Relaxed structures: Mo4SeTe7

One point defect at a time was put into Mo4SeTe7: Te vacancy (site 1 of 7); Te vacancy (site 6 of 7); H interstitial. The perfect cell has 36 atoms. Its lattice was held, and the atoms relaxed.

A neutral Te vacancy (site 1 of 7) in Mo4SeTe7 (P3m1), 36-atom cell, relaxed in rev-vdW-DF2 (VASP):
{"group": "P31m", "cell": {"a": 6.071, "c": 27.881}, "sites": [["Mo", "1a", 0, 0, 0.3751], ["Mo", "1a", 0, 0, 0.869], ["Mo", "2b", "1/3", "2/3", 0.3755], ["Mo", "2b", "1/3", "2/3", 0.869], ["Mo", "3c", 0, 0.6273, 0.6288], ["Mo", "3c", 0, 0.6668, 0.1225], ["Se", "3c", 0, 0.6671, 0.8118], ["Te", "1a", 0, 0, 0.0571], ["Te", "1a", 0, 0, 0.1881], ["Te", "1a", 0, 0, 0.5746], ["Te", "2b", "1/3", "2/3", 0.0571], ["Te", "2b", "1/3", "2/3", 0.1881], ["Te", "2b", "1/3", "2/3", 0.56], ["Te", "2b", "1/3", "2/3", 0.6974], ["Te", "3c", 0, 0.6661, 0.3099], ["Te", "3c", 0, 0.6666, 0.935], ["Te", "3c", 0, 0.6682, 0.4409]]}

A neutral Te vacancy (site 6 of 7) in Mo4SeTe7 (P3m1), 36-atom cell, relaxed in rev-vdW-DF2 (VASP) (doubtful):
{"group": "P31m", "cell": {"a": 6.071, "c": 27.881}, "sites": [["Mo", "1a", 0, 0, 0.1219], ["Mo", "1a", 0, 0, 0.6306], ["Mo", "2b", "1/3", "2/3", 0.1223], ["Mo", "2b", "1/3", "2/3", 0.6302], ["Mo", "3c", 0, 0.3333, 0.8688], ["Mo", "3c", 0, 0.3659, 0.3768], ["Se", "1a", 0, 0, 0.8115], ["Se", "2b", "1/3", "2/3", 0.8116], ["Te", "1a", 0, 0, 0.4331], ["Te", "1a", 0, 0, 0.9348], ["Te", "2b", "1/3", "2/3", 0.3086], ["Te", "2b", "1/3", "2/3", 0.445], ["Te", "2b", "1/3", "2/3", 0.9347], ["Te", "3c", 0, 0.3321, 0.5649], ["Te", "3c", 0, 0.3322, 0.1877], ["Te", "3c", 0, 0.3338, 0.6959], ["Te", "3c", 0, 0.3338, 0.0568]]}

A neutral H interstitial in Mo4SeTe7 (P3m1), 36-atom cell, spin-polarized, relaxed in rev-vdW-DF2 (VASP):
{"group": "P31m", "cell": {"a": 6.071, "c": 27.881}, "sites": [["H", "1a", 0, 0, 0.123], ["Mo", "3c", 0, 0.3263, 0.1229], ["Mo", "3c", 0, 0.3333, 0.6295], ["Mo", "3c", 0, 0.6667, 0.3764], ["Mo", "3c", 0, 0.6667, 0.8683], ["Se", "3c", 0, 0.3334, 0.811], ["Te", "3c", 0, 0.3331, 0.3109], ["Te", "3c", 0, 0.3331, 0.9343], ["Te", "3c", 0, 0.3333, 0.442], ["Te", "3c", 0, 0.6582, 0.19], ["Te", "3c", 0, 0.6583, 0.0558], ["Te", "3c", 0, 0.6667, 0.695], ["Te", "3c", 0, 0.6667, 0.564]]}
